Relaxed structures: GaAlSb2

In GaAlSb2, every Al atom was replaced by B or In. Each began in the structure of GaAlSb2, and the atoms and the lattice relaxed within its symmetry.

GaBSb2 (P3m1), relaxed in PBE (VASP):
{"group": "P3m1", "cell": {"a": 4.028, "c": 6.783}, "sites": [["B", "1a", 0, 0, 0.5019], ["Ga", "1c", "2/3", "1/3", 0.0059], ["Sb", "1a", 0, 0, 0.8432], ["Sb", "1c", "2/3", "1/3", 0.3988]]}
